Crystal record: AgMnVO4 (Pnma)

The starting structure is Materials Project mp-542979.

VASP relaxed the atoms and the lattice in PBE+U, with PBE PAW potentials (O, V_pv, Mn_pv, Ag), a 520 eV cutoff, Gaussian smearing of 0.05 eV, U = 3.25 eV on V d, U = 3.9 eV on Mn d and 2×3×4 k-points along the computed cell's own vectors. r2SCAN was run once at that geometry, with no U, from the same starting spins. The spins are collinear and spin–orbit coupling is left out, so no moment has an orbital part. An atom's moment is the part within a sphere round it, so the atoms' moments needn't add up to the cell's. In a test, such moments on V to Ni lay typically 0.2 to 0.4 μB from measured ordered moments. In a test, a search of spin orders like the one below ended with antiparallel spins for three in four known antiferromagnets, and with parallel ones for seven in eight ferromagnets.

Computing times, on virtual CPUs of a shared Intel Xeon server
Method | k-points | Work | Runs | Total CPU time
PBE+U (VASP) | 2×3×4 | 1 cell of 28 atoms, relaxed | 6 | 4.2 h
r2SCAN (VASP) | 2×3×4 | 1 cell of 28 atoms, fixed geometry | 1 | 75 min
A total includes any relaxation, mostly from another method's geometry, and further runs for band edges, spin states, other properties or references, whose cells and meshes can differ.

The PBE+U formation energy is against the pure elements, each relaxed by the same method but with no U on V or Mn. It includes the fitted corrections of Wang et al. (2021) that the Materials Project uses: −0.687 eV for each O, −1.700 eV for each V and −1.668 eV for each Mn. In a test on known compounds, such values lay typically 0.05 eV per atom from measured enthalpies, and over 0.18 in one case of ten. It doesn't show whether the crystal is stable against other compounds.

Property | Method and value
Net spin moment of the 28-atom cell | PBE+U gives 0.00 μB, r2SCAN gives 0.00 μB
Formation energy | PBE+U gives −1.885 eV/atom
Volume | PBE+U gives 13.10 Å³ per atom

In PBE+U the state given has antiparallel spins that cancel, and a gap at the computed k-points. Its spins started with sizes of 5 μB on Mn. The crystal was first relaxed from a start with parallel spins, and two other patterns of signs were then tried at that geometry. The lower lay 3 meV per atom of Mn below the first state, so it was relaxed in its turn and is the one given. The first had parallel spins, with a net moment of 20.00 μB for this cell. So small a difference leaves the true order open. The relaxation kept the symmetry of the atoms and their starting spins. Any distortions of under 0.02 Å were then averaged out.

The crystal is orthorhombic (Pnma). Its 28-atom cell in fractional coordinates:
a, b, c = 9.77, 6.902, 5.439 Å; α, β, γ = 90°, 90°, 90°
O 0.1382 0.75 0.0612
O 0.3618 0.25 0.5612
O 0.8618 0.25 0.9388
O 0.6382 0.75 0.4388
O 0.3813 0.75 0.7119
O 0.1187 0.25 0.2119
O 0.6187 0.25 0.2881
O 0.8813 0.75 0.7881
O 0.3848 0.5503 0.1757
O 0.1152 0.4497 0.6757
O 0.6152 0.0503 0.8243
O 0.8848 0.9497 0.3243
O 0.6152 0.4497 0.8243
O 0.8848 0.5503 0.3243
O 0.3848 0.9497 0.1757
O 0.1152 0.0503 0.6757
V 0.3216 0.75 0.02
V 0.1784 0.25 0.52
V 0.6784 0.25 0.98
V 0.8216 0.75 0.48
Mn 0 0.5 0
Mn 0.5 0 0.5
Mn 0.5 0.5 0.5
Mn 0 0 0
Ag 0.652 0.75 0.0007
Ag 0.848 0.25 0.5007
Ag 0.348 0.25 0.9993
Ag 0.152 0.75 0.4993

Spin moments in μB, in the same order of atoms:
PBE+U: 0.00 0.00 0.00 0.00 0.00 0.00 0.00 0.00 0.01 −0.01 −0.01 0.01 0.01 −0.01 −0.01 0.01 0.00 0.00 0.00 0.00 4.60 4.60 −4.60 −4.60 0.00 0.00 0.00 0.00
r2SCAN: 0.00 0.00 0.00 0.00 0.00 0.00 0.00 0.00 0.00 0.00 0.00 0.00 0.00 0.00 0.00 0.00 0.00 0.00 0.00 0.00 4.50 4.50 −4.50 −4.50 0.00 0.00 0.00 0.00

The measured lattice constant c is 5.3315 Å (Ben Yahia et al., 2015), while PBE+U gives 5.439 Å. The measured lattice constant b is 6.8132 Å (Ben Yahia et al., 2015), while PBE+U gives 6.902 Å. The measured lattice constant a is 9.5393 Å (Ben Yahia et al., 2015), while PBE+U gives 9.770 Å.